AgZn2GaTe4 (Pm)

AgZn2GaTe4 was built from AgCd2GaSe4 (Pm) by replacing Se by Te, then replacing Cd by Zn.

The geometry is from PBEsol (GPAW, 550 eV cutoff) under symmetry constraints. Values from LDA+U (VASP; U = 7.5 eV on Zn d), the machine-learned potential PET-MAD-S 1.6 and r2SCAN (GPAW) follow a separate relaxation.

Computing times, on virtual CPUs of a shared Intel Xeon server
Method | k-points | One run
PBEsol (GPAW) | 3×5×3 | 2.6 min on 2 CPUs
LDA+U (VASP) | 3×5×3 | not given
r2SCAN (GPAW) | 3×5×3 | 4.6 min on 2 CPUs
HSE06 (VASP) | 2×4×2 | not given
PET-MAD-S 1.6 | n/a | under 1 s on 1 CPU
One run is the wall time to compute the 8-atom cell from scratch, at fixed geometry with those k-points, plus any analysis of its bands, orbitals and charges, which differs between methods. Semilocal runs correct the energies, forces and stresses of HSE06 (VASP) for a coarse k-mesh, and a single run's time leaves them out.

Formation energy (eV/atom): PBEsol gives −0.258, PET-MAD-S 1.6 gives −0.414
Volume per atom (Å³): PBEsol gives 29.10, LDA+U gives 27.98, PET-MAD-S 1.6 gives 29.96, r2SCAN gives 29.81
Bulk modulus (GPa): PBEsol gives 47, PET-MAD-S 1.6 gives 44, r2SCAN gives 45
Shear modulus (GPa): PBEsol gives 18, PET-MAD-S 1.6 gives 17, r2SCAN gives 18
Debye temperature from elasticity (K): PBEsol gives 188, PET-MAD-S 1.6 gives 186, r2SCAN gives 193

It has no band gap in PBEsol.

At 0 K, PBEsol finds no imaginary vibration at the zone centre.

The crystal is monoclinic (Pm). Its primitive cell in extended XYZ format, in Å:
8
Lattice="7.1355 0 0.0122 0 4.3309 0 -0.0334 0 7.5331" pbc="T T T"
Ga 3.623 0 5.02
Te 6.258 0 4.974
Te 2.745 0 7.517
Te 6.287 2.165 1.261
Te 2.623 2.165 3.709
Ag 0.044 0 7.502
Zn 6.997 2.165 3.692
Zn 3.737 2.165 1.194

Zn has 4 Te at 2.53 to 2.76 Å; Ga has 4 Te at 2.64 to 2.72 Å; Ag has 4 Te at 2.68 to 2.70 Å.